BaSrBi2O2Te3 (Cm)

BaSrBi2O2Te3 was derived from Sr2Bi2O2Se3 (P21/c) by replacing 50% of the Sr by Ba in an ordered pattern, then replacing Se by Te.

How was it computed?
Structure relaxed by HSE06 in our DFT code. Also run on that structure: OFR2 (VASP). Relaxed separately: r2SCAN (our DFT code) and the machine-learned potential MACE-MPA-0.

Computing times, on virtual CPUs of a shared AMD EPYC server
Method | k-points | One run
HSE06 (our DFT code) | 4×4×4 | 3 min on 2 CPUs
r2SCAN (our DFT code) | 7×7×7 | 3.3 min on 2 CPUs
OFR2 (VASP) | 7×7×7 | not given
LAK (VASP) | 7×7×7 | not given
HSE12s (our DFT code) | 4×4×4 | 2.5 min on 2 CPUs
MACE-MPA-0 | n/a | under 1 s on 1 CPU
One run is the wall time to compute the 9-atom cell from scratch, at fixed geometry with those k-points, plus any analysis of its bands, orbitals and charges, which differs between methods. Semilocal runs correct the energies, forces and stresses of HSE06 (our DFT code) and HSE12s (our DFT code) for a coarse k-mesh, and a single run's time leaves them out.

Spin-orbit coupling is left out of the properties listed below, though the crystal holds Bi and Te. OFR2 is an orbital-free form of r2SCAN, made for metals, which takes the density's Laplacian in place of the kinetic energy density. OFR2 typically makes a semiconductor's gap 1.0 eV too narrow. The HSE06 k-mesh is coarse, which can put its gap about 0.05 eV off.

Where are the atoms?
The crystal is monoclinic (Cm). Its primitive cell in fractional coordinates:
a, b, c = 4.338, 7.697, 8.914 Å; α, β, γ = 72.69°, 104.08°, 106.37°
O 0.687 0.0215 0.3524
O 0.312 0.9803 0.6437
Te 0.0055 0.0209 0.99
Te 0.3666 0.4487 0.2844
Te 0.6446 0.5492 0.7401
Ba 0.1094 0.8158 0.4031
Sr 0.8693 0.153 0.5855
Bi 0.6892 0.2368 0.1415
Bi 0.3165 0.7738 0.8592

Ba has 3 O at 2.62 to 2.66 and 1 Te at 3.52 Å; Sr has 3 O at 2.44 to 2.50 and 1 Te at 3.39 Å; Bi has 1 O at 2.10 and 4 Te at 3.06 to 3.21 Å.

What is known of its stability?
At 0 K, HSE06 finds no imaginary vibration at the zone centre.

What does the calculation predict?
Band gap (eV): HSE06 gives 1.66, r2SCAN gives 1.44, OFR2 gives 1.32
Formation energy (eV/atom): HSE06 gives −1.442, r2SCAN gives −1.541, MACE-MPA-0 gives −1.456
Volume per atom (Å³): HSE06 gives 29.84, r2SCAN gives 29.90, MACE-MPA-0 gives 30.55
Bulk modulus (GPa): MACE-MPA-0 gives 28
Harmonic-mean hole mass (m_e): OFR2 gives 0.32
Shear modulus (GPa): MACE-MPA-0 gives 17

In HSE06 the gap is indirect.